Relaxed structures: GeO2

Films of GeO2 with (100) faces were cut to different thicknesses. Each has the bulk's composition, and bare surfaces. The in-plane lattice was held at the bulk's, and all atoms relaxed.

GeO2 (Pna21), relaxed in HSE06:
{"group": "Pna2_1", "cell": {"a": 5.237, "b": 7.224, "c": 5.13}, "sites": [["Ge", "4a", 0.0567, 0.1251, 0.0007], ["O", "4a", 0.0246, 0.0747, 0.3311], ["O", "4a", 0.1294, 0.6825, 0.4252]]}

GeO2 (Pna21), relaxed in PBEsol:
{"group": "Pna2_1", "cell": {"a": 5.161, "b": 7.168, "c": 5.05}, "sites": [["Ge", "4a", 0.0644, 0.1249, 0.9995], ["O", "4a", 0.0283, 0.0817, 0.3403], ["O", "4a", 0.1126, 0.6738, 0.4171]]}

The (100) surface of GeO2 (Pna21), 5.2 Å film, relaxed in HSE06:
12
Lattice="7.2215 0 0 0 5.1296 0 0 0 16.7443" pbc="T T F"
O 0.359 1.057 6.892
O 6.862 3.622 6.892
O 4.618 0.169 7.41
O 2.603 2.733 7.41
Ge 6.377 0.021 7.553
Ge 0.845 2.586 7.553
Ge 4.455 0.021 9.192
Ge 2.766 2.586 9.192
O 6.214 0.169 9.334
O 1.008 2.733 9.334
O 3.251 1.057 9.852
O 3.97 3.622 9.852

The (100) surface of GeO2 (Pna21), 5.2 Å film, relaxed in PBEsol:
12
Lattice="7.168 0 0 0 5.0503 0 0 0 16.7443" pbc="T T F"
O 0.439 0.988 6.863
O 6.729 3.514 6.863
O 4.554 0.209 7.405
O 2.614 2.734 7.405
Ge 6.326 0.03 7.54
Ge 0.842 2.556 7.54
Ge 4.426 0.03 9.205
Ge 2.742 2.556 9.205
O 6.198 0.209 9.339
O 0.97 2.734 9.339
O 3.145 0.988 9.882
O 4.023 3.513 9.882

The (100) surface of GeO2 (Pna21), 5.2 Å film, relaxed in r2SCAN:
12
Lattice="7.1165 0 0 0 5.0516 0 0 0 16.7443" pbc="T T F"
O 0.422 0.999 6.868
O 6.694 3.525 6.868
O 4.516 0.201 7.419
O 2.601 2.727 7.419
Ge 6.277 0.028 7.533
Ge 0.839 2.553 7.533
Ge 4.397 0.028 9.211
Ge 2.719 2.553 9.211
O 6.159 0.201 9.325
O 0.957 2.727 9.325
O 3.136 0.999 9.876
O 3.981 3.525 9.876
